InAl2P2Bi (I-4m2)

InAl2P2Bi was modelled from InAl2P2Sb (I-4m2; itself made from AlP by substitution) by replacing Sb by Bi.

Structure relaxed by r2SCAN in the program VASP. Also run on that structure: the hybrid HSE06 (VASP).

Computing times, on virtual CPUs of a shared Intel Xeon server
Method | k-points | One run
r2SCAN (VASP) | 6×6×6 | 3.4 min on 1 CPU
r2SCAN+rVV10 (VASP) | 6×6×6 | 3 min on 1 CPU
mTASK (VASP) | 6×6×6 | 12 min on 1 CPU
CAM-B3LYP (VASP) | 3×3×3 | 6 min on 1 CPU
HSE06 (VASP) | 3×3×3 | 3 min on 1 CPU
One run is the wall time to compute the 6-atom cell from scratch, at fixed geometry with those k-points, plus any analysis of its bands, orbitals and charges, which differs between methods.

Spin-orbit coupling is left out of the gap, though the crystal holds Bi. The formation energy's elemental references include orthorhombic P. A mobility here is the drift mobility that phonons alone allow, with no impurities, defects or alloy disorder; a Hall mobility can be 0.6 to 2 times that. It is from the Boltzmann equation at the r2SCAN geometry, with bands fitted to a separate HSE06 run and spin–orbit coupling added. The phonons and couplings are PBEsol's, as the program for them takes no meta-GGA. The phonons are adjusted to match the speeds of sound and zone-centre vibrations of r2SCAN (VASP), and PBEsol's permittivity is lowered by a rule tuned to measured ones. In tests with r2SCAN the mobility was 0.7 to 1.2 times the highest measured one for the purest crystals (Si, Ge, GaAs and InP). Across 33 crystals this ratio was typically 1.3, as it was with PBEsol, and between 0.8 and 5 in four cases out of five. A change of under about 10% can be numerical.

Property | r2SCAN | HSE06
Band gap (eV) | 0.82 | 1.10
Formation energy (eV/atom) | −0.301 | n/a
Volume per atom (Å³) | 25.63 | n/a
Electron mobility at 300 K (mean over directions), in cm²/(V s) | 2712 | n/a

In r2SCAN the gap is direct; the valence edge is mainly Bi p and P p; the conduction edge is mainly P s and Al s. CAM-B3LYP typically makes a semiconductor's gap 2.5 eV too wide. The hybrid CAM-B3LYP in the program VASP disagrees on the band gap, giving 3.82 eV. mTASK in the program VASP disagrees on the band gap, giving 1.89 eV.

At 0 K, r2SCAN finds no imaginary vibration at the zone centre.

The crystal is tetragonal (I-4m2). Its primitive cell in extended XYZ format, in Å:
6
Lattice="0 -4.1611 0 -4.1611 0 0 2.0805 -2.0805 -8.88" pbc="T T T"
Al 0 -4.161 -2.758
Al -2.081 -2.081 -6.122
P -2.081 -4.161 -7.374
P -2.081 -4.161 -1.506
In -2.081 -2.081 0
Bi 0 -2.081 -4.44